Relaxed structures from a DFT study of Ti on B's site in BN (F-43m)

They can include metastable forms and reference structures, such as a clean host or a free molecule. Learned potentials proposed many of the starting structures, and made any amorphous part.

A periodic cell (B139N140Ti, charge +1), relaxed in r2SCAN:
280
Lattice="0 -10.829 -7.2194 10.829 7.2194 0 7.2194 0 10.829" pbc="T T T"
N 2.74 -8.091 -6.314
N 1.048 -9.781 -6.172
N 9.78 -4.657 -6.172
B 3.628 -9.017 -5.405
B 1.814 -7.201 -5.407
B 5.415 -7.22 -5.412
B 7.202 -5.422 -5.405
B 8.97 -3.616 -5.361
B 10.837 -1.75 -5.361
N 2.738 -9.924 -4.479
N 0.905 -8.089 -4.481
N 4.518 -8.12 -4.506
N 2.713 -6.311 -4.51
N 6.313 -6.32 -4.506
N 4.516 -4.511 -4.513
N 8.091 -4.515 -4.481
N 6.316 -2.705 -4.512
N 9.925 -2.706 -4.507
B 1.812 -9.015 -3.591
B 3.612 -7.217 -3.607
B 7.218 -7.223 -3.604
B 1.807 -5.414 -3.61
B 5.412 -5.414 -3.606
B 9.016 -5.422 -3.59
B 3.615 -3.611 -3.613
B 7.203 -3.607 -3.593
B 10.827 -3.609 -3.599
B 9.017 -1.797 -3.6
B 10.827 0.019 -3.592
N 2.709 -8.116 -2.701
N 6.318 -8.123 -2.704
N 4.512 -6.317 -2.707
N 8.119 -6.32 -2.699
N 2.713 -4.516 -2.71
N 6.311 -4.51 -2.7
N 9.925 -4.513 -2.704
N 4.52 -2.71 -2.71
N 8.119 -2.704 -2.703
N 11.729 -2.705 -2.707
N 6.317 -0.902 -2.707
N 9.924 -0.898 -2.703
N 8.12 0.902 -2.707
N 11.731 0.913 -2.698
B 3.609 -9.022 -1.804
B 5.415 -7.216 -1.807
B 3.613 -5.417 -1.804
B 7.218 -5.41 -1.802
B 10.829 -5.416 -1.801
B 1.813 -3.627 -1.812
B 5.416 -3.611 -1.8
B 9.023 -3.607 -1.8
B 12.63 -3.61 -1.805
B 3.629 -1.813 -1.812
B 7.219 -1.802 -1.801
B 10.825 -1.802 -1.801
B 5.418 0 -1.806
B 9.02 0.002 -1.801
B 12.632 0.005 -1.799
B 7.218 1.802 -1.806
B 10.826 1.807 -1.801
N 1.047 -1.048 -1.047
N 4.509 -8.116 -0.906
N 8.124 -8.122 -0.903
N 2.706 -6.313 -0.901
N 6.319 -6.311 -0.908
N 9.927 -6.317 -0.902
N 4.518 -4.518 -0.9
N 8.123 -4.51 -0.902
N 11.73 -4.512 -0.903
N 2.738 -2.738 -0.905
N 6.317 -2.706 -0.9
N 9.926 -2.705 -0.902
N 13.527 -2.706 -0.911
N 4.515 -0.905 -0.903
N 8.12 -0.901 -0.9
N 11.728 -0.899 -0.903
N 6.316 0.901 -0.902
N 9.924 0.904 -0.901
N 8.118 2.703 -0.903
N 11.731 2.709 -0.9
N 9.925 4.507 -0.902
B 5.407 -9.016 -0.017
B 3.606 -7.214 -0.001
B 7.222 -7.203 -0.015
B 5.419 -5.412 -0.001
B 9.027 -5.411 0
B 12.631 -5.416 -0.002
B 3.626 -3.625 0.003
B 7.221 -3.608 0.002
B 10.828 -3.608 0
B 14.421 -3.61 -0.018
B 1.858 -1.859 -0.006
B 5.419 -1.806 0.003
B 9.023 -1.804 0.002
B 12.627 -1.802 -0.003
Ti 0 0 0.001
B 3.62 -0.002 0.001
B 7.219 -0.001 0.002
B 10.825 0.001 0.001
B 5.414 1.8 -0.001
B 9.02 1.801 0.001
B 12.633 1.804 0.003
B 7.201 3.591 0
B 10.827 3.6 0.002
B 8.969 5.361 0.008
N 6.314 -8.091 0.872
N 4.509 -6.309 0.9
N 8.125 -6.313 0.9
N 11.731 -6.317 0.901
N 2.707 -4.513 0.905
N 6.319 -4.512 0.904
N 9.928 -4.51 0.901
N 13.532 -4.513 0.899
N 4.516 -2.71 0.906
N 8.122 -2.707 0.903
N 11.73 -2.705 0.901
N 15.31 -2.703 0.871
N 2.712 -0.904 0.904
N 6.317 -0.903 0.905
N 9.926 -0.901 0.903
N 13.528 -0.897 0.898
N 4.512 0.9 0.905
N 8.12 0.901 0.905
N 11.728 0.905 0.903
N 6.308 2.697 0.904
N 9.923 2.706 0.906
N 8.089 4.48 0.906
N 11.73 4.509 0.904
B 7.213 -8.971 1.752
B 5.407 -7.2 1.797
B 9.032 -7.21 1.798
B 7.222 -5.41 1.804
B 10.831 -5.411 1.801
B 5.418 -3.61 1.808
B 9.025 -3.608 1.804
B 12.63 -3.609 1.801
B 16.19 -3.602 1.751
B 3.619 -1.812 1.813
B 7.221 -1.806 1.806
B 10.827 -1.804 1.804
B 14.419 -1.795 1.795
B 5.418 -0.004 1.808
B 9.024 -0.002 1.806
B 12.627 0.004 1.805
B 7.216 1.798 1.808
B 10.827 1.802 1.808
B 14.436 1.808 1.807
B 9.014 3.59 1.815
B 12.637 3.602 1.813
B 1.858 0.008 1.86
B 10.82 5.361 1.86
N 6.173 -9.783 2.562
N 8.123 -8.117 2.706
N 6.316 -6.314 2.705
N 9.931 -6.313 2.705
N 4.512 -4.512 2.708
N 8.124 -4.511 2.707
N 11.733 -4.511 2.705
N 15.336 -4.512 2.706
N 6.319 -2.709 2.709
N 9.928 -2.707 2.707
N 13.535 -2.704 2.704
N 4.516 -0.905 2.712
N 8.122 -0.903 2.709
N 11.73 -0.901 2.707
N 15.311 -0.871 2.703
N 6.316 0.899 2.711
N 9.925 0.901 2.709
N 13.527 0.911 2.708
N 8.117 2.699 2.713
N 11.729 2.706 2.711
N 9.922 4.481 2.74
N 13.536 4.511 2.71
N 11.731 6.317 2.713
B 9.079 -8.971 3.618
B 7.22 -7.209 3.608
B 10.848 -7.202 3.608
B 5.413 -5.411 3.61
B 9.027 -5.411 3.606
B 12.636 -5.411 3.607
B 7.221 -3.61 3.609
B 10.83 -3.609 3.606
B 14.429 -3.608 3.608
B 5.418 -1.809 3.612
B 9.025 -1.806 3.608
B 12.631 -1.802 3.608
B 16.191 -1.75 3.601
B 3.627 -0.002 3.629
B 7.22 -0.004 3.611
B 10.829 0 3.61
B 14.422 0.019 3.609
B 5.42 1.803 3.615
B 9.024 1.798 3.615
B 12.63 1.807 3.612
B 10.828 3.593 3.629
B 14.44 3.607 3.613
B 12.639 5.408 3.62
N 8.124 -6.317 4.511
N 11.741 -6.308 4.512
N 6.317 -4.513 4.511
N 9.93 -4.513 4.509
N 13.538 -4.511 4.513
N 4.512 -2.709 4.512
N 8.124 -2.709 4.511
N 11.733 -2.707 4.509
N 15.337 -2.706 4.511
N 6.318 -0.905 4.514
N 9.928 -0.904 4.511
N 13.535 -0.899 4.51
N 17.146 -0.897 4.512
N 4.521 0.902 4.522
N 8.122 0.899 4.515
N 11.732 0.902 4.512
N 15.339 0.907 4.513
N 9.927 2.698 4.521
N 13.535 2.708 4.514
N 11.732 4.51 4.517
N 13.538 6.315 4.516
B 7.219 -5.415 5.41
B 10.834 -5.409 5.413
B 5.413 -3.612 5.412
B 9.027 -3.613 5.408
B 12.633 -3.607 5.414
B 7.22 -1.809 5.411
B 10.834 -1.805 5.408
B 14.431 -1.797 5.418
B 5.418 -0.003 5.417
B 9.027 -0.002 5.412
B 12.636 0.002 5.411
B 16.237 0.01 5.42
B 7.222 1.804 5.414
B 10.831 1.801 5.417
B 14.437 1.808 5.416
B 9.026 3.607 5.418
B 12.635 3.608 5.418
B 14.438 5.41 5.415
N 8.123 -4.521 6.308
N 6.316 -2.711 6.313
N 9.932 -2.712 6.309
N 8.124 -0.906 6.316
N 11.74 -0.902 6.308
N 15.34 -0.9 6.317
N 6.319 0.903 6.319
N 9.93 0.9 6.316
N 13.537 0.904 6.316
N 17.144 0.906 6.319
N 11.733 2.706 6.318
N 15.34 2.708 6.317
N 13.536 4.511 6.318
N 15.339 6.314 6.315
B 7.219 -3.628 7.201
B 9.035 -1.815 7.2
B 12.637 -1.803 7.217
B 7.222 -0.002 7.21
B 10.848 -0.001 7.203
B 14.436 0.003 7.221
B 9.032 1.809 7.212
B 12.637 1.806 7.218
B 16.239 1.805 7.219
B 10.832 3.611 7.217
B 14.437 3.608 7.218
B 16.238 5.407 7.21
N 8.126 -2.739 8.091
N 6.317 -0.904 8.117
N 9.959 -0.908 8.091
N 8.123 0.901 8.118
N 11.736 0.903 8.12
N 9.929 2.707 8.121
N 13.537 2.707 8.121
N 17.143 2.705 8.12
N 15.34 4.511 8.121
B 7.227 -1.859 8.971
B 9.079 -0.009 8.972
B 10.839 1.809 9.018
B 12.634 3.61 9.02
B 16.236 3.6 9.019
B 14.429 5.409 9.017
N 9.932 0.902 9.927
N 11.735 2.709 9.925
N 13.534 4.51 9.924

A periodic cell (B139N140Ti, charge -1, atomic moments summing to 1.7 μB), relaxed in r2SCAN:
280
Lattice="0 -10.829 -7.2194 10.829 7.2194 0 7.2194 0 10.829" pbc="T T T"
N 2.758 -8.074 -6.309
N 1.096 -9.738 -6.118
N 9.757 -4.687 -6.144
B 3.628 -9.014 -5.399
B 1.82 -7.202 -5.404
B 5.418 -7.219 -5.409
B 7.208 -5.424 -5.404
B 8.997 -3.649 -5.384
B 10.873 -1.768 -5.37
N 2.757 -9.919 -4.46
N 0.911 -8.07 -4.464
N 4.524 -8.117 -4.501
N 2.719 -6.306 -4.509
N 6.312 -6.322 -4.503
N 4.521 -4.511 -4.516
N 8.081 -4.518 -4.469
N 6.32 -2.706 -4.516
N 9.932 -2.709 -4.508
B 1.816 -9.009 -3.593
B 3.615 -7.214 -3.606
B 7.218 -7.224 -3.602
B 1.811 -5.413 -3.612
B 5.415 -5.414 -3.607
B 9.014 -5.425 -3.594
B 3.62 -3.612 -3.616
B 7.207 -3.612 -3.596
B 10.828 -3.609 -3.613
B 9.029 -1.807 -3.613
B 10.834 0.022 -3.593
N 2.712 -8.11 -2.697
N 6.319 -8.123 -2.7
N 4.515 -6.314 -2.707
N 8.117 -6.324 -2.694
N 2.719 -4.519 -2.715
N 6.31 -4.51 -2.699
N 9.923 -4.514 -2.702
N 4.527 -2.713 -2.717
N 8.121 -2.705 -2.704
N 11.73 -2.701 -2.707
N 6.321 -0.903 -2.71
N 9.925 -0.897 -2.704
N 8.122 0.901 -2.709
N 11.733 0.919 -2.696
B 3.608 -9.018 -1.804
B 5.415 -7.214 -1.807
B 3.615 -5.415 -1.806
B 7.217 -5.411 -1.805
B 10.827 -5.416 -1.803
B 1.819 -3.624 -1.817
B 5.418 -3.612 -1.803
B 9.024 -3.609 -1.805
B 12.627 -3.607 -1.811
B 3.63 -1.818 -1.817
B 7.222 -1.804 -1.805
B 10.827 -1.801 -1.807
B 5.417 -0.003 -1.806
B 9.024 0.001 -1.805
B 12.633 0.011 -1.801
B 7.221 1.803 -1.805
B 10.83 1.814 -1.8
N 1.09 -1.099 -1.087
N 4.505 -8.11 -0.91
N 8.122 -8.124 -0.9
N 2.705 -6.309 -0.902
N 6.319 -6.306 -0.912
N 9.926 -6.32 -0.899
N 4.523 -4.52 -0.902
N 8.123 -4.51 -0.901
N 11.729 -4.512 -0.902
N 2.757 -2.754 -0.91
N 6.319 -2.707 -0.901
N 9.926 -2.705 -0.902
N 13.521 -2.703 -0.916
N 4.517 -0.907 -0.905
N 8.121 -0.901 -0.9
N 11.726 -0.895 -0.904
N 6.317 0.9 -0.902
N 9.924 0.906 -0.901
N 8.119 2.703 -0.902
N 11.734 2.711 -0.902
N 9.931 4.508 -0.899
B 5.401 -9.01 -0.017
B 3.604 -7.209 -0.004
B 7.216 -7.202 -0.016
B 5.418 -5.412 -0.004
B 9.025 -5.414 0.001
B 12.632 -5.415 0.001
B 3.627 -3.624 -0.004
B 7.22 -3.609 0
B 10.828 -3.608 -0.002
B 14.418 -3.603 -0.021
B 1.842 -1.848 -0.041
B 5.415 -1.806 0
B 9.024 -1.803 0
B 12.625 -1.799 -0.008
B 3.606 -0.004 0.002
B 7.218 0 0.001
B 10.825 0.006 -0.001
B 5.41 1.798 0.002
B 9.021 1.806 0.002
B 12.631 1.812 0
B 7.203 3.592 0.005
B 10.827 3.615 0.002
B 8.995 5.382 0.04
N 6.309 -8.071 0.854
N 4.503 -6.302 0.896
N 8.124 -6.313 0.901
N 11.73 -6.319 0.902
N 2.705 -4.509 0.903
N 6.319 -4.51 0.903
N 9.928 -4.51 0.901
N 13.531 -4.511 0.898
N 4.517 -2.709 0.904
N 8.123 -2.706 0.903
N 11.729 -2.704 0.899
N 15.289 -2.697 0.85
N 2.709 -0.9 0.901
N 6.318 -0.903 0.905
N 9.925 -0.9 0.903
N 13.521 -0.89 0.892
N 4.513 0.9 0.909
N 8.119 0.901 0.906
N 11.725 0.908 0.901
N 6.305 2.694 0.906
N 9.92 2.706 0.907
N 8.078 4.468 0.91
N 11.727 4.51 0.899
B 7.172 -8.982 1.761
B 5.4 -7.198 1.791
B 9.022 -7.225 1.808
B 7.22 -5.414 1.804
B 10.83 -5.414 1.803
B 5.415 -3.608 1.805
B 9.026 -3.609 1.804
B 12.634 -3.607 1.801
B 16.196 -3.567 1.762
B 3.606 -1.801 1.803
B 7.22 -1.805 1.806
B 10.829 -1.803 1.803
B 14.418 -1.788 1.788
B 5.413 -0.002 1.809
B 9.023 0 1.806
B 12.625 0.01 1.801
B 7.213 1.798 1.81
B 10.823 1.809 1.806
B 14.43 1.815 1.803
B 9.011 3.595 1.818
B 12.626 3.617 1.803
B 10.789 5.383 1.837
B 1.844 0.042 1.851
N 6.112 -9.729 2.507
N 8.117 -8.123 2.712
N 6.314 -6.312 2.703
N 9.932 -6.314 2.705
N 4.509 -4.508 2.706
N 8.124 -4.512 2.705
N 11.734 -4.51 2.703
N 15.339 -4.506 2.708
N 6.32 -2.708 2.708
N 9.928 -2.707 2.705
N 13.534 -2.701 2.699
N 4.516 -0.904 2.713
N 8.123 -0.904 2.709
N 11.729 -0.899 2.704
N 15.29 -0.849 2.696
N 6.316 0.898 2.714
N 9.924 0.901 2.71
N 13.52 0.92 2.705
N 8.114 2.694 2.718
N 11.725 2.709 2.711
N 13.533 4.515 2.707
N 11.728 6.322 2.713
N 9.918 4.469 2.753
Ti 7.227 -10.791 3.581
B 7.22 -7.224 3.607
B 10.85 -7.202 3.614
B 5.413 -5.412 3.607
B 9.028 -5.417 3.606
B 12.643 -5.409 3.609
B 7.221 -3.611 3.608
B 10.834 -3.61 3.605
B 14.445 -3.607 3.606
B 5.415 -1.806 3.61
B 9.026 -1.806 3.609
B 12.637 -1.802 3.603
B 16.197 -1.762 3.564
B 3.628 0.005 3.631
B 7.219 -0.003 3.614
B 10.829 0.001 3.609
B 14.42 0.023 3.601
B 5.42 1.805 3.619
B 9.021 1.798 3.618
B 12.626 1.813 3.608
B 10.821 3.594 3.63
B 14.435 3.613 3.608
B 12.628 5.419 3.609
B 9.068 -8.988 3.658
N 8.127 -6.318 4.509
N 11.748 -6.304 4.512
N 6.317 -4.512 4.509
N 9.934 -4.514 4.506
N 13.54 -4.51 4.512
N 4.511 -2.707 4.511
N 8.125 -2.71 4.509
N 11.737 -2.707 4.505
N 15.341 -2.709 4.503
N 6.319 -0.906 4.514
N 9.929 -0.905 4.51
N 13.537 -0.898 4.505
N 17.151 -0.901 4.506
N 4.525 0.903 4.529
N 8.121 0.896 4.517
N 11.731 0.903 4.512
N 15.339 0.909 4.51
N 9.925 2.692 4.527
N 13.534 2.711 4.513
N 11.731 4.511 4.519
N 13.538 6.317 4.517
B 7.222 -5.42 5.407
B 10.84 -5.41 5.413
B 5.415 -3.608 5.413
B 9.03 -3.617 5.406
B 12.642 -3.608 5.41
B 7.222 -1.808 5.415
B 10.838 -1.808 5.406
B 14.446 -1.807 5.406
B 5.42 0 5.423
B 9.026 -0.005 5.418
B 12.641 -0.001 5.407
B 16.248 -0.002 5.409
B 7.221 1.802 5.421
B 10.828 1.798 5.421
B 14.441 1.808 5.414
B 9.023 3.602 5.422
B 12.633 3.611 5.417
B 14.438 5.415 5.416
N 8.126 -4.525 6.301
N 6.318 -2.711 6.312
N 9.938 -2.716 6.301
N 8.127 -0.91 6.315
N 11.747 -0.904 6.301
N 15.345 -0.903 6.312
N 6.317 0.904 6.32
N 9.93 0.896 6.318
N 13.54 0.903 6.314
N 17.146 0.906 6.317
N 11.732 2.705 6.32
N 15.341 2.71 6.317
N 13.537 4.512 6.32
N 15.339 6.316 6.315
B 7.226 -3.628 7.199
B 9.04 -1.821 7.201
B 12.644 -1.806 7.21
B 7.221 -0.004 7.226
B 10.85 -0.009 7.202
B 14.443 -0.002 7.215
B 9.022 1.797 7.227
B 12.637 1.804 7.221
B 16.244 1.806 7.218
B 10.828 3.605 7.223
B 14.442 3.612 7.222
B 16.248 5.417 7.223
N 8.131 -2.756 8.071
N 6.321 -0.9 8.122
N 9.976 -0.913 8.074
N 8.117 0.894 8.123
N 11.738 0.9 8.12
N 9.926 2.702 8.126
N 13.539 2.707 8.122
N 17.145 2.705 8.118
N 15.344 4.514 8.124
B 7.263 -1.85 8.989
B 9.066 -0.05 8.989
B 10.829 1.798 9.029
B 12.635 3.609 9.024
B 16.248 3.612 9.028
B 14.442 5.419 9.027
N 9.932 0.894 9.933
N 11.736 2.708 9.926
N 13.535 4.511 9.925

A periodic cell (B139N140Ti, atomic moments summing to 0.9 μB), relaxed in r2SCAN:
280
Lattice="0 -10.829 -7.2194 10.829 7.2194 0 7.2194 0 10.829" pbc="T T T"
Ti 10.829 -3.608 -7.216
N 2.753 -8.082 -6.312
N 1.084 -9.764 -6.154
N 9.745 -4.673 -6.157
B 3.63 -9.016 -5.401
B 1.818 -7.203 -5.407
B 5.416 -7.221 -5.41
B 7.201 -5.425 -5.403
B 8.973 -3.637 -5.368
B 10.858 -1.764 -5.375
N 2.75 -9.922 -4.469
N 0.908 -8.085 -4.477
N 4.522 -8.119 -4.503
N 2.716 -6.309 -4.509
N 6.31 -6.323 -4.503
N 4.517 -4.511 -4.513
N 8.079 -4.517 -4.471
N 6.316 -2.706 -4.513
N 9.928 -2.71 -4.512
B 1.814 -9.014 -3.593
B 3.613 -7.216 -3.606
B 7.217 -7.224 -3.602
B 1.809 -5.414 -3.61
B 5.412 -5.415 -3.605
B 9.012 -5.424 -3.591
B 3.617 -3.612 -3.614
B 7.202 -3.611 -3.592
B 10.826 -3.609 -3.609
B 9.023 -1.803 -3.609
B 10.831 0.017 -3.595
N 2.71 -8.114 -2.699
N 6.318 -8.124 -2.701
N 4.513 -6.317 -2.706
N 8.117 -6.323 -2.696
N 2.715 -4.518 -2.712
N 6.309 -4.511 -2.697
N 9.923 -4.514 -2.704
N 4.524 -2.712 -2.713
N 8.12 -2.705 -2.704
N 11.728 -2.704 -2.708
N 6.319 -0.903 -2.709
N 9.924 -0.899 -2.705
N 8.121 0.901 -2.709
N 11.732 0.914 -2.698
B 3.608 -9.021 -1.803
B 5.415 -7.216 -1.805
B 3.613 -5.417 -1.804
B 7.217 -5.413 -1.802
B 10.827 -5.416 -1.803
B 1.817 -3.625 -1.813
B 5.416 -3.613 -1.801
B 9.023 -3.609 -1.803
B 12.627 -3.609 -1.809
B 3.632 -1.816 -1.815
B 7.221 -1.804 -1.804
B 10.826 -1.802 -1.805
B 5.419 -0.001 -1.806
B 9.022 0.001 -1.804
B 12.632 0.007 -1.8
B 7.22 1.803 -1.806
B 10.827 1.81 -1.801
N 1.081 -1.064 -1.063
N 4.507 -8.114 -0.907
N 8.123 -8.125 -0.9
N 2.705 -6.312 -0.901
N 6.318 -6.311 -0.908
N 9.926 -6.319 -0.901
N 4.521 -4.521 -0.9
N 8.122 -4.511 -0.901
N 11.728 -4.512 -0.904
N 2.75 -2.747 -0.907
N 6.319 -2.707 -0.901
N 9.925 -2.706 -0.903
N 13.523 -2.705 -0.915
N 4.519 -0.906 -0.904
N 8.121 -0.901 -0.9
N 11.726 -0.898 -0.904
N 6.318 0.9 -0.902
N 9.923 0.904 -0.902
N 8.118 2.703 -0.903
N 11.732 2.709 -0.901
N 9.927 4.511 -0.898
B 5.404 -9.015 -0.015
B 3.604 -7.213 -0.002
B 7.219 -7.206 -0.013
B 5.418 -5.414 -0.002
B 9.025 -5.414 0.001
B 12.63 -5.416 -0.001
B 3.628 -3.626 0
B 7.221 -3.61 0.001
B 10.828 -3.608 -0.002
B 14.418 -3.608 -0.019
B 1.855 -1.852 -0.027
B 5.418 -1.807 0.002
B 9.024 -1.804 0.001
B 12.625 -1.801 -0.006
B 3.617 -0.003 0.001
B 7.219 -0.001 0.002
B 10.824 0.003 0
B 5.412 1.799 0.001
B 9.021 1.803 0.001
B 12.631 1.808 0.002
B 7.199 3.59 0.002
B 10.827 3.609 0.002
B 8.972 5.367 0.028
N 6.311 -8.087 0.869
N 4.506 -6.307 0.899
N 8.124 -6.315 0.901
N 11.73 -6.319 0.901
N 2.706 -4.511 0.904
N 6.319 -4.512 0.903
N 9.928 -4.51 0.901
N 13.53 -4.513 0.897
N 4.518 -2.711 0.906
N 8.123 -2.707 0.903
N 11.729 -2.705 0.899
N 15.297 -2.701 0.861
N 2.716 -0.903 0.903
N 6.319 -0.904 0.905
N 9.925 -0.901 0.903
N 13.523 -0.894 0.895
N 4.515 0.9 0.907
N 8.119 0.901 0.905
N 11.726 0.906 0.902
N 6.306 2.694 0.905
N 9.921 2.706 0.906
N 8.077 4.47 0.908
N 11.727 4.513 0.9
B 7.192 -8.986 1.766
B 5.403 -7.201 1.796
B 9.027 -7.219 1.804
B 7.222 -5.413 1.804
B 10.83 -5.414 1.802
B 5.418 -3.61 1.807
B 9.025 -3.609 1.804
B 12.631 -3.609 1.801
B 16.192 -3.582 1.757
B 3.615 -1.807 1.808
B 7.221 -1.806 1.806
B 10.827 -1.804 1.804
B 14.417 -1.792 1.792
B 5.416 -0.004 1.809
B 9.023 -0.001 1.806
B 12.626 0.007 1.803
B 7.215 1.797 1.809
B 10.825 1.805 1.807
B 14.433 1.811 1.805
B 9.01 3.591 1.816
B 12.631 3.611 1.806
B 10.798 5.375 1.845
B 1.857 0.028 1.854
N 6.138 -9.768 2.546
N 8.121 -8.122 2.711
N 6.316 -6.314 2.705
N 9.932 -6.315 2.705
N 4.511 -4.511 2.708
N 8.124 -4.512 2.707
N 11.732 -4.511 2.704
N 15.332 -4.511 2.706
N 6.32 -2.709 2.709
N 9.928 -2.707 2.706
N 13.532 -2.704 2.701
N 4.518 -0.906 2.713
N 8.122 -0.904 2.709
N 11.729 -0.9 2.705
N 15.298 -0.861 2.7
N 6.317 0.897 2.713
N 9.924 0.901 2.709
N 13.522 0.916 2.707
N 8.115 2.696 2.716
N 11.726 2.709 2.71
N 9.918 4.477 2.744
N 13.534 4.513 2.708
N 11.728 6.321 2.709
B 9.078 -8.977 3.638
B 7.221 -7.218 3.608
B 10.851 -7.202 3.611
B 5.414 -5.412 3.609
B 9.028 -5.415 3.607
B 12.638 -5.411 3.608
B 7.222 -3.611 3.609
B 10.832 -3.61 3.606
B 14.434 -3.608 3.607
B 5.418 -1.808 3.612
B 9.026 -1.806 3.609
B 12.633 -1.802 3.606
B 16.193 -1.757 3.58
B 3.629 0.001 3.631
B 7.22 -0.004 3.614
B 10.829 0 3.61
B 14.42 0.02 3.605
B 5.42 1.803 3.618
B 9.022 1.798 3.616
B 12.627 1.811 3.61
B 10.824 3.595 3.628
B 14.437 3.61 3.61
B 12.633 5.414 3.613
N 8.126 -6.317 4.51
N 11.745 -6.306 4.513
N 6.318 -4.512 4.51
N 9.931 -4.514 4.508
N 13.537 -4.511 4.513
N 4.512 -2.709 4.511
N 8.125 -2.71 4.511
N 11.734 -2.708 4.507
N 15.334 -2.707 4.509
N 6.319 -0.906 4.515
N 9.929 -0.904 4.511
N 13.535 -0.898 4.508
N 17.149 -0.901 4.507
N 4.523 0.902 4.527
N 8.122 0.897 4.517
N 11.731 0.903 4.512
N 15.339 0.908 4.511
N 9.925 2.696 4.524
N 13.535 2.709 4.513
N 11.731 4.51 4.517
N 13.537 6.315 4.516
B 7.221 -5.418 5.409
B 10.837 -5.41 5.414
B 5.415 -3.61 5.413
B 9.029 -3.615 5.408
B 12.636 -3.608 5.413
B 7.222 -1.809 5.414
B 10.836 -1.807 5.407
B 14.436 -1.802 5.412
B 5.42 -0.002 5.421
B 9.027 -0.004 5.416
B 12.638 0.001 5.408
B 16.243 0.002 5.413
B 7.221 1.802 5.418
B 10.829 1.8 5.419
B 14.439 1.808 5.415
B 9.024 3.604 5.421
B 12.634 3.61 5.417
B 14.438 5.411 5.415
N 8.125 -4.522 6.306
N 6.317 -2.71 6.314
N 9.935 -2.714 6.306
N 8.126 -0.908 6.316
N 11.744 -0.903 6.304
N 15.342 -0.902 6.314
N 6.318 0.902 6.321
N 9.93 0.898 6.317
N 13.539 0.903 6.315
N 17.145 0.905 6.317
N 11.733 2.706 6.319
N 15.341 2.709 6.317
N 13.536 4.511 6.319
N 15.339 6.315 6.315
B 7.223 -3.626 7.203
B 9.038 -1.817 7.201
B 12.64 -1.805 7.214
B 7.222 -0.002 7.22
B 10.851 -0.005 7.202
B 14.44 0 7.217
B 9.026 1.801 7.221
B 12.638 1.805 7.219
B 16.242 1.805 7.219
B 10.829 3.608 7.22
B 14.44 3.61 7.22
B 16.243 5.413 7.218
N 8.129 -2.743 8.086
N 6.319 -0.9 8.121
N 9.972 -0.91 8.082
N 8.121 0.896 8.123
N 11.739 0.902 8.118
N 9.928 2.704 8.123
N 13.539 2.707 8.121
N 17.144 2.706 8.12
N 15.342 4.513 8.123
B 7.248 -1.845 8.985
B 9.077 -0.03 8.978
B 10.835 1.804 9.023
B 12.635 3.609 9.022
B 16.242 3.608 9.024
B 14.434 5.414 9.022
N 9.937 0.9 9.928
N 11.737 2.708 9.925
N 13.533 4.509 9.924

A periodic cell (B63N64Ti, charge +1), relaxed in HSE06:
128
Lattice="-7.2194 0 7.2194 0 7.2194 7.2194 -7.2194 7.2194 0" pbc="T T T"
B -3.61 3.609 0.001
Ti -7.22 7.219 0.023
B -3.617 1.808 1.809
B -5.411 3.603 1.809
B -1.81 3.615 1.809
B -3.604 5.409 1.809
N -2.708 2.707 2.705
N -4.512 4.511 2.705
N -6.319 6.317 2.707
N -8.121 8.12 2.707
B -3.611 0 3.611
B -5.411 1.808 3.603
B -1.81 1.809 3.616
B -7.219 3.608 3.611
B -3.61 3.609 3.61
B -0.002 3.61 3.611
B -9.028 5.41 3.622
B -5.41 5.409 3.615
B -1.81 5.409 3.603
B -7.22 7.218 3.619
B -3.609 7.217 3.611
B -5.411 9.027 3.622
N -4.512 2.707 4.509
N -6.316 4.512 4.51
N -2.709 4.511 4.509
N -8.123 6.316 4.511
N -4.513 6.315 4.51
N -9.927 8.122 4.51
N -6.317 8.121 4.511
N -8.124 9.925 4.51
B -3.604 1.809 5.41
B -9.027 3.619 5.412
B -5.41 3.615 5.41
B -1.81 3.602 5.41
B -10.819 5.411 5.412
B -7.218 5.415 5.416
B -3.617 5.409 5.41
B -9.023 7.22 5.416
B -5.417 7.216 5.416
B -7.222 9.022 5.416
B -3.62 9.026 5.412
B -5.412 10.818 5.412
N -6.317 2.71 6.315
N -8.122 4.512 6.315
N -4.513 4.511 6.313
N -9.926 6.316 6.315
N -6.318 6.316 6.315
N -2.712 6.315 6.315
N -11.728 8.122 6.314
N -8.122 8.121 6.315
N -4.514 8.121 6.314
N -9.927 9.925 6.313
N -6.317 9.924 6.314
N -8.123 11.727 6.315
B -7.219 3.618 7.218
B -3.61 3.609 7.218
B -9.023 5.415 7.221
B -5.416 5.415 7.217
B -10.82 7.219 7.219
B -7.22 7.218 7.219
B -3.62 7.217 7.218
B -9.023 9.022 7.217
B -5.417 9.022 7.221
B -12.584 9.073 7.224
B -7.221 10.819 7.218
B -9.075 12.583 7.224
N -8.121 2.71 8.119
N -9.927 4.511 8.121
N -6.317 4.512 8.12
N -11.728 6.317 8.119
N -8.122 6.316 8.119
N -4.514 6.315 8.12
N -9.926 8.121 8.12
N -6.318 8.121 8.119
N -2.712 8.12 8.119
N -11.709 9.949 8.122
N -8.123 9.924 8.12
N -4.513 9.926 8.121
N -9.951 11.707 8.122
N -6.319 11.727 8.119
N -13.391 8.265 8.258
N -8.267 13.391 8.258
B -5.411 3.621 9.028
B -7.222 5.415 9.022
B -3.623 5.41 9.028
B -9.023 7.217 9.022
B -5.417 7.22 9.022
B -10.818 9.027 9.028
B -7.218 9.022 9.022
B -9.028 10.816 9.028
B -12.583 7.226 9.073
B -14.431 9.075 9.074
B -7.228 12.581 9.074
B -9.077 14.43 9.074
N -8.123 4.511 9.924
N -9.927 6.315 9.924
N -6.317 6.315 9.923
N -11.709 8.122 9.948
N -8.123 8.121 9.923
N -4.513 8.122 9.924
N -13.535 9.949 9.948
N -9.927 9.925 9.926
N -6.316 9.926 9.924
N -11.732 11.731 9.926
N -8.124 11.707 9.948
N -9.951 13.534 9.948
B -5.412 5.411 10.819
B -7.22 7.218 10.819
B -9.027 9.026 10.819
B -10.83 10.828 10.83
N -8.123 6.315 11.724
N -9.948 8.122 11.709
N -6.316 8.122 11.723
N -11.732 9.926 11.731
N -8.123 9.946 11.709
N -13.536 11.71 11.709
N -9.927 11.73 11.731
N -11.711 13.534 11.709
B -9.07 7.224 12.586
B -7.225 9.068 12.586
B -14.434 12.587 12.586
B -12.589 14.433 12.586
N -8.252 8.25 13.398
N -13.407 13.407 13.398
N -9.947 9.946 13.534
N -11.712 11.71 13.534
B -9.072 9.07 14.431
B -12.587 12.586 14.431
